Relaxed structures: Y2Sc3InN6

In Y2Sc3InN6, one Sc atom in 6 (site 1 of 3) was replaced by Ga or Hf. All runs used one cell of 24 atoms, in which the atoms and the lattice relaxed.

Y2Sc3InN6 (Pm), relaxed in r2SCAN:
{"group": "Pm", "cell": {"a": 4.686, "b": 4.688, "c": 7.348, "beta": 108.6}, "sites": [["In", "1b", 0.1667, 0.5, 0.3333], ["N", "1a", 0.1596, 0, 0.3193], ["N", "1a", 0.5076, 0, 0.0157], ["N", "1a", 0.8314, 0, 0.6628], ["N", "1b", 0.3332, 0.5, 0.6661], ["N", "1b", 0.6732, 0.5, 0.3463], ["N", "1b", 0.9935, 0.5, 0.9871], ["Sc", "1a", 0.0021, 0, 0.0041], ["Sc", "1a", 0.6669, 0, 0.3336], ["Sc", "1b", 0.8325, 0.5, 0.6651], ["Y", "1a", 0.3303, 0, 0.6607], ["Y", "1b", 0.503, 0.5, 0.006]]}

Y2Sc3InN6 (Pm), relaxed in PBEsol:
{"group": "Pm", "cell": {"a": 4.654, "b": 4.656, "c": 7.306, "beta": 108.57}, "sites": [["In", "1b", 0.1667, 0.5, 0.3333], ["N", "1a", 0.1596, 0, 0.3194], ["N", "1a", 0.5076, 0, 0.0157], ["N", "1a", 0.8312, 0, 0.6625], ["N", "1b", 0.3341, 0.5, 0.668], ["N", "1b", 0.6731, 0.5, 0.3462], ["N", "1b", 0.9926, 0.5, 0.9853], ["Sc", "1a", 0.0017, 0, 0.0033], ["Sc", "1a", 0.667, 0, 0.3338], ["Sc", "1b", 0.8329, 0.5, 0.6659], ["Y", "1a", 0.3302, 0, 0.6604], ["Y", "1b", 0.5032, 0.5, 0.0063]]}

Y2Sc3InN6 (Pm), relaxed in r2SCAN+SOC:
{"group": "Pm", "cell": {"a": 4.686, "b": 4.688, "c": 7.347, "beta": 108.6}, "sites": [["In", "1b", 0.1667, 0.5, 0.3333], ["N", "1a", 0.1596, 0, 0.3193], ["N", "1a", 0.5076, 0, 0.0157], ["N", "1a", 0.8314, 0, 0.6628], ["N", "1b", 0.3332, 0.5, 0.6661], ["N", "1b", 0.6732, 0.5, 0.3463], ["N", "1b", 0.9935, 0.5, 0.9871], ["Sc", "1a", 0.0022, 0, 0.0041], ["Sc", "1a", 0.6669, 0, 0.3336], ["Sc", "1b", 0.8325, 0.5, 0.6651], ["Y", "1a", 0.3303, 0, 0.6607], ["Y", "1b", 0.5031, 0.5, 0.006]]}

Y2Sc3InN6 (started in Pm), relaxed in r2SCANh:
{"group": "Amm2", "cell": {"a": 4.681, "b": 4.679, "c": 13.899}, "sites": [["In", "2b", 0.5, 0, 0.8334], ["N", "2a", 0, 0, 0.1685], ["N", "2a", 0, 0, 0.4922], ["N", "2a", 0, 0, 0.8404], ["N", "2b", 0.5, 0, 0.0061], ["N", "2b", 0.5, 0, 0.3268], ["N", "2b", 0.5, 0, 0.6673], ["Sc", "2a", 0, 0, 0.3332], ["Sc", "2a", 0, 0, 0.9979], ["Sc", "2b", 0.5, 0, 0.1676], ["Y", "2a", 0, 0, 0.6696], ["Y", "2b", 0.5, 0, 0.497]]}

Y2Sc3InN6 (started in Pm), relaxed in HSE06:
{"group": "Amm2", "cell": {"a": 4.676, "b": 4.674, "c": 13.882}, "sites": [["In", "2b", 0.5, 0, 0.8334], ["N", "2a", 0, 0, 0.1687], ["N", "2a", 0, 0, 0.4922], ["N", "2a", 0, 0, 0.8403], ["N", "2b", 0.5, 0, 0.0062], ["N", "2b", 0.5, 0, 0.3269], ["N", "2b", 0.5, 0, 0.6671], ["Sc", "2a", 0, 0, 0.3332], ["Sc", "2a", 0, 0, 0.9979], ["Sc", "2b", 0.5, 0, 0.1676], ["Y", "2a", 0, 0, 0.6697], ["Y", "2b", 0.5, 0, 0.497]]}

Ga substituting for Sc (site 1 of 3) in Y2Sc3InN6 (Pm), 1 in 6, relaxed in r2SCAN:
24
Lattice="-4.6537 4.7303 0.0071 4.6537 4.7303 0.0071 0 -2.3758 -6.9196" pbc="T T T"
Y -2.29 -0.032 -6.869
Y 2.29 -0.032 -6.869
Sc 0 2.353 -6.896
N 0 0.268 -6.802
N 0 4.737 -6.825
Ga 0 6.802 -6.8
N 0 7.1 -4.789
N 0 2.427 -4.678
Sc 0 0.03 -4.622
In -2.334 2.355 -4.618
In 2.334 2.355 -4.618
Sc 0 4.669 -4.572
N -2.332 4.725 -4.512
N 2.332 4.725 -4.512
N 0 -0.008 -2.395
Y 0 7.09 -2.359
N -2.33 2.351 -2.303
Y 0 2.354 -2.301
N 2.33 2.351 -2.303
Sc -2.359 4.727 -2.307
N 0 4.741 -2.329
Sc 2.359 4.727 -2.307
N -2.415 4.725 -0.06
N 2.415 4.725 -0.06

Ga substituting for Sc (site 1 of 3) in Y2Sc3InN6 (Pm), 1 in 6, relaxed in PBEsol:
24
Lattice="-4.6321 4.7008 0.0091 4.6321 4.7008 0.0091 0 -2.364 -6.8652" pbc="T T T"
Sc 0 2.34 -6.843
Y -2.348 4.668 -6.802
N 0 4.695 -6.771
Y 2.348 4.668 -6.802
Ga 0 6.782 -6.8
N 0 0.25 -6.738
N 0 7.057 -4.762
Sc 0 0.033 -4.582
In -2.322 2.337 -4.583
In 2.322 2.337 -4.583
N 0 2.404 -4.631
Sc 0 4.638 -4.541
N -2.324 4.693 -4.469
N 2.324 4.693 -4.469
N 0 -0.01 -2.332
N -2.321 2.336 -2.271
Y 0 2.337 -2.279
N 2.321 2.336 -2.271
Sc -2.334 4.695 -2.276
N 0 4.708 -2.313
Sc 2.334 4.695 -2.276
Y 0 7.042 -2.348
N -2.368 4.696 -0.068
N 2.368 4.696 -0.068

Ga substituting for Sc (site 1 of 3) in Y2Sc3InN6 (Pm), 1 in 6, relaxed in r2SCAN+SOC:
24
Lattice="-4.6537 4.7303 0.0072 4.6537 4.7303 0.0072 0 -2.3759 -6.9204" pbc="T T T"
Y -2.29 -0.031 -6.87
Y 2.29 -0.031 -6.87
Sc 0 2.353 -6.896
N 0 0.269 -6.803
N 0 4.737 -6.825
Ga 0 6.802 -6.8
N 0 7.099 -4.789
N 0 2.427 -4.679
Sc 0 0.03 -4.623
In -2.334 2.355 -4.618
In 2.334 2.355 -4.618
Sc 0 4.669 -4.573
N -2.332 4.724 -4.512
N 2.332 4.724 -4.512
N 0 -0.008 -2.396
Y 0 7.091 -2.36
N -2.33 2.349 -2.303
N 2.33 2.349 -2.303
Y 0 2.354 -2.302
Sc -2.359 4.729 -2.307
N 0 4.741 -2.329
Sc 2.359 4.729 -2.307
N -2.416 4.725 -0.059
N 2.416 4.725 -0.059

Ga substituting for Sc (site 1 of 3) in Y2Sc3InN6 (Pm), 1 in 6, relaxed in r2SCANh:
24
Lattice="-4.6452 4.7203 0.0074 4.6452 4.7203 0.0074 0 -2.3711 -6.9072" pbc="T T T"
Y -2.285 -0.03 -6.858
Y 2.285 -0.03 -6.858
Sc 0 2.349 -6.882
N 0 0.265 -6.789
N 0 4.725 -6.811
Ga 0 6.788 -6.786
N 0 7.08 -4.778
N 0 2.419 -4.672
Sc 0 0.03 -4.616
In -2.33 2.35 -4.61
In 2.33 2.35 -4.61
Sc 0 4.663 -4.565
N -2.328 4.713 -4.504
N 2.328 4.713 -4.504
N 0 -0.008 -2.386
Y 0 7.077 -2.354
N -2.326 2.341 -2.304
N 2.326 2.341 -2.304
Y 0 2.352 -2.298
Sc -2.357 4.722 -2.303
N 0 4.731 -2.322
Sc 2.357 4.722 -2.303
N -2.42 4.715 -0.055
N 2.42 4.715 -0.055

Ga substituting for Sc (site 1 of 3) in Y2Sc3InN6 (Pm), 1 in 6, relaxed in HSE06:
24
Lattice="-4.6434 4.7162 0.0068 4.6434 4.7162 0.0068 0 -2.3682 -6.8959" pbc="T T T"
Sc 0 2.348 -6.871
Y -2.286 -0.028 -6.847
Y 2.286 -0.028 -6.847
N 0 0.26 -6.776
N 0 4.716 -6.8
Ga 0 6.791 -6.79
N 0 7.075 -4.772
N 0 2.416 -4.663
Sc 0 0.029 -4.611
In -2.329 2.348 -4.603
In 2.329 2.348 -4.603
Sc 0 4.66 -4.56
N -2.329 4.712 -4.497
N 2.329 4.712 -4.497
N 0 -0.009 -2.367
Y 0 7.068 -2.352
N -2.326 2.349 -2.298
Y 0 2.348 -2.295
N 2.326 2.349 -2.298
Sc -2.354 4.711 -2.299
N 0 4.726 -2.32
Sc 2.354 4.711 -2.299
N -2.413 4.712 -0.057
N 2.413 4.712 -0.057

Hf substituting for Sc (site 1 of 3) in Y2Sc3InN6 (Pm), 1 in 6, relaxed in r2SCAN:
24
Lattice="-4.6889 4.6857 -0.0003 4.6889 4.6857 -0.0003 0 -2.3424 -6.9529" pbc="T T T"
Hf 0 -2.342 -6.951
N 0 -0.056 -6.856
Sc 0 2.347 -6.947
Y -2.344 4.687 -6.92
N 0 4.738 -6.859
Y 2.344 4.687 -6.92
N 0 2.339 -4.743
N 0 7.029 -4.749
Sc 0 0.005 -4.637
In -2.329 2.343 -4.619
In 2.329 2.343 -4.619
Sc 0 4.683 -4.634
N -2.35 4.686 -4.548
N 2.35 4.686 -4.548
Y 0 2.35 -2.356
Y 0 7.023 -2.365
N 0 0 -2.278
N -2.345 2.344 -2.333
N 2.345 2.344 -2.333
Sc -2.336 4.686 -2.334
N 0 4.686 -2.321
Sc 2.336 4.686 -2.334
N -2.4 4.685 -0.073
N 2.4 4.685 -0.073

Hf substituting for Sc (site 1 of 3) in Y2Sc3InN6 (Pm), 1 in 6, relaxed in PBEsol:
24
Lattice="-4.6583 4.6536 -0.0002 4.6583 4.6536 -0.0002 0 -2.3265 -6.9134" pbc="T T T"
Sc 0 2.328 -6.911
Y -2.329 4.654 -6.879
Y 2.329 4.654 -6.879
N 0 -0.049 -6.818
N 0 4.702 -6.821
N 0 2.325 -4.715
N 0 6.982 -4.718
Sc 0 0.004 -4.608
In -2.314 2.327 -4.592
In 2.314 2.327 -4.592
Sc 0 4.65 -4.607
N -2.334 4.654 -4.523
N 2.334 4.654 -4.523
Y 0 6.975 -2.35
N 0 0.001 -2.273
N -2.33 2.327 -2.306
Y 0 2.334 -2.343
N 2.33 2.327 -2.306
Sc -2.321 4.654 -2.315
N 0 4.654 -2.312
Sc 2.321 4.654 -2.315
N -2.381 4.653 -0.084
N 2.381 4.653 -0.084
Hf 0 -0.001 -0.004

Hf substituting for Sc (site 1 of 3) in Y2Sc3InN6 (Pm), 1 in 6, relaxed in r2SCAN+SOC:
24
Lattice="-4.6885 4.6853 -0.0002 4.6885 4.6853 -0.0002 0 -2.3424 -6.952" pbc="T T T"
Hf 0 7.026 -6.952
N 0 -0.053 -6.855
Sc 0 2.344 -6.946
Y -2.344 4.686 -6.918
N 0 4.741 -6.858
Y 2.344 4.686 -6.918
N 0 2.341 -4.742
N 0 7.03 -4.749
Sc 0 0.004 -4.637
In -2.329 2.343 -4.618
In 2.329 2.343 -4.618
Sc 0 4.681 -4.634
N -2.349 4.685 -4.548
N 2.349 4.685 -4.548
Y 0 2.349 -2.356
Y 0 7.022 -2.365
N 0 0 -2.277
N -2.345 2.343 -2.332
N 2.345 2.343 -2.332
Sc -2.336 4.686 -2.333
N 0 4.686 -2.32
Sc 2.336 4.686 -2.333
N -2.401 4.685 -0.072
N 2.401 4.685 -0.072

Hf substituting for Sc (site 1 of 3) in Y2Sc3InN6 (Pm), 1 in 6, relaxed in HSE06:
24
Lattice="-4.6767 4.6714 -0.0008 4.6767 4.6714 -0.0008 0 -2.3345 -6.9306" pbc="T T T"
Hf 0 -2.331 -6.929
Sc 0 2.345 -6.924
Y -2.339 4.674 -6.898
Y 2.339 4.674 -6.898
N 0 -0.057 -6.832
N 0 4.715 -6.836
N 0 2.33 -4.729
N 0 7.006 -4.732
Sc 0 0.008 -4.621
In -2.323 2.337 -4.604
In 2.323 2.337 -4.604
Sc 0 4.669 -4.62
N -2.343 4.673 -4.535
N 2.343 4.673 -4.535
Y 0 7.001 -2.356
N 0 0 -2.277
N -2.339 2.338 -2.327
Y 0 2.344 -2.348
N 2.339 2.338 -2.327
Sc -2.33 4.672 -2.328
N 0 4.672 -2.317
Sc 2.33 4.672 -2.328
N -2.388 4.671 -0.073
N 2.388 4.671 -0.073
